SrNi3As (P4/nmm)

The starting structure is that of EuPt3P (P4/nmm), with Pt replaced by Ni, P replaced by As, and Eu replaced by Sr.

Method
VASP relaxed the atoms and the lattice in PBE, with PBE PAW potentials (Ni_pv, As, Sr_sv), a 520 eV cutoff, Gaussian smearing of 0.1 eV and 5×5×6 k-points along the computed cell's own vectors. The spins are collinear and spin–orbit coupling is left out, so no moment has an orbital part. An atom's moment is the part within a sphere round it, so the atoms' moments needn't add up to the cell's.

Computing times, on virtual CPUs of a shared server
Method | k-points | Work | Runs | Total CPU time
PBE (VASP) | 5×5×6 | 1 cell of 10 atoms, relaxed | 6 | 2.4 h
A total includes any relaxation, mostly from another method's geometry, and further runs for band edges, spin states, other properties or references, whose cells and meshes can differ.

A machine-learned potential finds that the relaxed structure, once disturbed, distorts and gains about 32 meV per atom or more. The PBE formation energy is against the pure elements, each relaxed by the same method, and has no fitted corrections. In a test on known compounds, such values lay typically 0.05 eV per atom from measured enthalpies, and over 0.18 in one case of ten. It doesn't show whether the crystal is stable against other compounds.

Structure
The crystal is tetragonal, P4/nmm (No. 129, origin choice 1), with a = 5.781 Å, c = 4.974 Å. These and the sites are of the conventional cell, and the computed one has 10 atoms.

Element | Site | Position | Spin moment in PBE (μB)
Ni | 2c | 0, 1/2, 0.2095 | 0.00
Ni | 4e | 1/4, 1/4, 1/2 | 0.00
As | 2c | 1/2, 0, 0.2624 | 0.00
Sr | 2a | 0, 0, 0 | 0.00

Results
Net spin moment of the 10-atom cell: PBE gives 0.00 μB
Formation energy: PBE gives −0.315 eV/atom
Volume: PBE gives 16.62 Å³ per atom

In PBE the state given has no atom with a moment of 0.1 μB or more, and no gap or one of under 0.1 eV. Its spins started with sizes of 1.5 μB on Ni. The crystal was first relaxed from a start with parallel spins, and two other patterns of signs were then tried at that geometry. Both ended with much the same moments as the first. An order that wasn't tried may lie lower. The relaxation kept the symmetry of the atoms and their starting spins. Any distortions of under 0.02 Å were then averaged out.